Relaxed structures: RuB2

In RuB2, one B atom in 16 was replaced by O, S or Ga. All runs used one cell of 24 atoms, in which the atoms and the lattice relaxed.

RuB2 (Pmmn), relaxed in optPBE-vdW (VASP):
{"group": "Pmmn", "origin": 2, "cell": {"a": 2.886, "b": 4.673, "c": 4.068}, "sites": [["B", "4e", 0.25, 0.0551, 0.6367], ["Ru", "2a", 0.25, 0.25, 0.1521]]}

O substituting for B in RuB2 (Pmmn), 1 in 16, relaxed in r2SCAN (VASP):
24
Lattice="0 4.6563 4.0094 0 -4.7788 4.1501 5.722 -0.0612 4.0798" pbc="T T T"
B 0.087 0.79 1.592
B 1.43 -1.415 2.6
Ru 2.988 -0.175 3.572
Ru 1.43 -2.145 4.56
Ru 1.43 2.306 4.727
B 2.873 3.684 5.524
B 2.888 -0.991 5.607
B 5.71 -1.034 5.594
B 2.876 0.854 5.567
B 2.774 -3.989 5.742
O 1.43 -3.478 6.069
B 1.43 -1.27 6.631
B 4.252 -1.571 6.74
B 4.367 1.324 6.686
B 1.43 1.352 6.652
B 4.331 3.146 6.67
B 4.216 -3.393 6.756
Ru 0.029 -0.048 7.552
Ru 2.832 -0.048 7.552
Ru 5.595 -0.237 7.651
Ru 4.272 2.166 8.787
Ru 4.311 -2.551 8.857
B 5.707 0.793 9.647
B 5.695 -1.052 9.686

O substituting for B in RuB2 (Pmmn), 1 in 16, relaxed in PBEsol (VASP):
24
Lattice="0 4.6262 3.9966 0 -4.7376 4.125 5.6842 -0.0557 4.0608" pbc="T T T"
B 0.075 0.804 1.581
B 1.421 -1.399 2.574
Ru 2.955 -0.168 3.559
Ru 1.421 -2.15 4.529
Ru 1.421 2.299 4.685
B 2.85 0.856 5.539
B 2.857 3.668 5.495
B 2.86 -0.978 5.581
B 5.669 -1.014 5.56
B 2.767 -3.933 5.706
O 1.421 -3.42 6.077
B 1.421 -1.313 6.625
B 1.421 1.352 6.616
B 4.301 3.134 6.643
B 4.202 -3.365 6.719
B 4.225 -1.548 6.707
B 4.324 1.317 6.655
Ru 0.03 -0.044 7.531
Ru 2.812 -0.044 7.531
Ru 5.571 -0.224 7.619
Ru 4.239 2.17 8.737
Ru 4.287 -2.512 8.801
B 5.666 -1.033 9.642
B 5.677 0.801 9.6

O substituting for B in RuB2 (Pmmn), 1 in 16, relaxed in optPBE-vdW (VASP):
24
Lattice="0 4.6838 4.0383 0 -4.8075 4.1807 5.7487 -0.0618 4.1095" pbc="T T T"
B 0.083 0.792 1.606
B 1.437 -1.43 2.611
Ru 2.997 -0.175 3.603
Ru 1.437 -2.163 4.585
Ru 1.437 2.319 4.749
B 5.739 -1.033 5.635
B 2.889 0.855 5.611
B 2.885 3.712 5.563
B 2.897 -0.994 5.654
B 2.791 -4.016 5.787
O 1.437 -3.495 6.122
B 1.437 -1.297 6.685
B 4.389 1.338 6.73
B 1.437 1.364 6.692
B 4.351 3.161 6.716
B 4.234 -3.407 6.802
B 4.273 -1.584 6.787
Ru 0.029 -0.049 7.613
Ru 2.845 -0.049 7.613
Ru 5.626 -0.237 7.713
Ru 4.291 2.182 8.845
Ru 4.332 -2.564 8.917
B 5.734 0.793 9.721
B 5.726 -1.056 9.763

S substituting for B in RuB2 (Pmmn), 1 in 16, relaxed in r2SCAN (VASP):
24
Lattice="0 4.7514 4.1172 0 -4.6697 4.023 5.8561 0.0408 4.0701" pbc="T T T"
B 1.464 -1.408 2.652
S 1.464 1.422 2.73
Ru 3.093 -0.067 3.435
Ru 1.464 -2.276 4.62
Ru 1.464 2.548 4.812
B 3.089 -3.794 5.46
B 5.821 -0.864 5.547
B 0.002 -0.819 5.521
B 2.926 -0.819 5.521
B 5.696 0.917 5.508
B 0.005 0.989 5.541
B 2.923 0.989 5.541
B 2.963 3.847 5.594
B 4.45 -3.217 6.623
B 1.464 -1.255 6.604
B 1.464 1.487 6.649
B 4.33 -1.41 6.653
B 4.334 1.494 6.67
B 4.455 3.301 6.7
Ru 5.691 -0.026 7.505
Ru 0.047 0.065 7.51
Ru 2.881 0.065 7.51
Ru 4.43 -2.226 8.75
Ru 4.355 2.485 8.797

S substituting for B in RuB2 (Pmmn), 1 in 16, relaxed in PBEsol (VASP):
24
Lattice="0 4.7319 4.0958 0 -4.6554 4.0077 5.8052 0.0382 4.0518" pbc="T T T"
B 1.451 -1.4 2.637
S 1.451 1.412 2.719
Ru 3.058 -0.066 3.429
Ru 1.451 -2.282 4.6
Ru 1.451 2.534 4.776
B 3.049 -3.778 5.438
B 5.768 -0.865 5.521
B 0.003 -0.825 5.499
B 2.9 -0.825 5.499
B 5.659 0.915 5.482
B 0.008 0.982 5.511
B 2.895 0.982 5.511
B 2.94 3.829 5.565
B 4.412 -3.208 6.598
B 4.29 -1.404 6.623
B 1.451 -1.258 6.58
B 1.451 1.482 6.622
B 4.296 1.486 6.642
B 4.418 3.29 6.667
Ru 5.65 -0.027 7.481
Ru 0.043 0.062 7.482
Ru 2.859 0.062 7.482
Ru 4.389 -2.227 8.703
Ru 4.319 2.467 8.747

S substituting for B in RuB2 (Pmmn), 1 in 16, relaxed in optPBE-vdW (VASP):
24
Lattice="0 4.7751 4.1464 0 -4.7005 4.0602 5.8926 0.0373 4.1033" pbc="T T T"
B 1.473 -1.419 2.676
S 1.473 1.432 2.756
Ru 3.117 -0.069 3.469
Ru 1.473 -2.294 4.649
Ru 1.473 2.559 4.851
B 3.12 -3.83 5.504
B 5.719 0.907 5.548
B 5.858 -0.868 5.595
B 0.004 -0.828 5.571
B 2.943 -0.828 5.571
B 0.005 0.984 5.591
B 2.941 0.984 5.591
B 2.981 3.87 5.639
B 1.473 -1.263 6.648
B 4.479 -3.237 6.677
B 4.355 -1.429 6.707
B 1.473 1.494 6.7
B 4.36 1.501 6.72
B 4.484 3.309 6.75
Ru 5.722 -0.032 7.573
Ru 0.049 0.061 7.575
Ru 2.898 0.061 7.575
Ru 4.455 -2.25 8.819
Ru 4.384 2.488 8.862

Ga substituting for B in RuB2 (Pmmn), 1 in 16, relaxed in r2SCAN (VASP) (doubtful: two programs disagree under PBEsol):
24
Lattice="0 4.7102 4.0888 0 -4.6921 4.0678 5.896 0.0091 4.0783" pbc="T T T"
B 1.474 -1.344 2.65
Ga 1.474 1.38 2.68
Ru 3.138 -0.092 3.492
Ru 1.474 -2.249 4.619
Ru 1.474 2.475 4.808
B 3.11 -3.824 5.472
B 2.957 -0.92 5.542
B 5.734 0.878 5.482
B 5.864 -0.917 5.576
B 0.008 0.96 5.577
B 2.94 0.96 5.577
B 2.98 3.784 5.586
B 1.474 -1.23 6.615
B 4.436 -3.277 6.665
B 4.368 -1.447 6.666
B 4.408 1.425 6.676
B 1.474 1.464 6.682
B 4.476 3.254 6.676
Ru 0.039 0.025 7.515
Ru 2.909 0.025 7.515
Ru 5.706 -0.083 7.57
Ru 4.386 -2.355 8.775
Ru 4.458 2.346 8.785
B 5.887 -0.911 9.62

Ga substituting for B in RuB2 (Pmmn), 1 in 16, relaxed in PBEsol (VASP) (doubtful: two programs disagree under PBEsol):
24
Lattice="0 4.6904 4.075 0 -4.6707 4.0522 5.8517 0.0099 4.0636" pbc="T T T"
B 1.463 -1.332 2.638
Ga 1.463 1.376 2.672
Ru 3.115 -0.092 3.488
Ru 1.463 -2.248 4.595
Ru 1.463 2.47 4.785
B 3.084 -3.8 5.449
B 2.937 -0.918 5.522
B 5.693 0.88 5.46
B 5.817 -0.911 5.555
B 0.013 0.954 5.553
B 2.913 0.954 5.553
B 2.961 3.77 5.567
B 4.408 -3.263 6.641
B 4.331 -1.439 6.643
B 1.463 -1.226 6.592
B 4.37 1.418 6.652
B 1.463 1.46 6.657
B 4.446 3.241 6.655
Ru 0.039 0.025 7.497
Ru 2.887 0.025 7.497
Ru 5.663 -0.082 7.552
Ru 4.353 -2.339 8.734
Ru 4.425 2.342 8.745
B 5.841 -0.908 9.586

Ga substituting for B in RuB2 (Pmmn), 1 in 16, relaxed in optPBE-vdW (VASP):
24
Lattice="0 4.7416 4.1195 0 -4.7248 4.1 5.9254 0.0084 4.1098" pbc="T T T"
B 1.481 -1.359 2.669
Ga 1.481 1.395 2.702
Ru 3.155 -0.095 3.524
Ru 1.481 -2.265 4.649
Ru 1.481 2.496 4.845
B 5.757 0.874 5.526
B 2.973 -0.922 5.588
B 5.892 -0.918 5.62
B 0.008 0.96 5.622
B 2.955 0.96 5.622
B 2.997 3.815 5.63
B 4.458 -3.295 6.714
B 4.387 -1.465 6.715
B 1.481 -1.237 6.659
B 4.43 1.438 6.724
B 1.481 1.478 6.729
B 4.501 3.268 6.725
Ru 5.733 -0.087 7.634
Ru 0.04 0.025 7.577
Ru 2.922 0.025 7.577
Ru 4.408 -2.373 8.839
Ru 4.48 2.36 8.848
B 3.132 0.882 9.636
B 5.915 -0.914 9.698
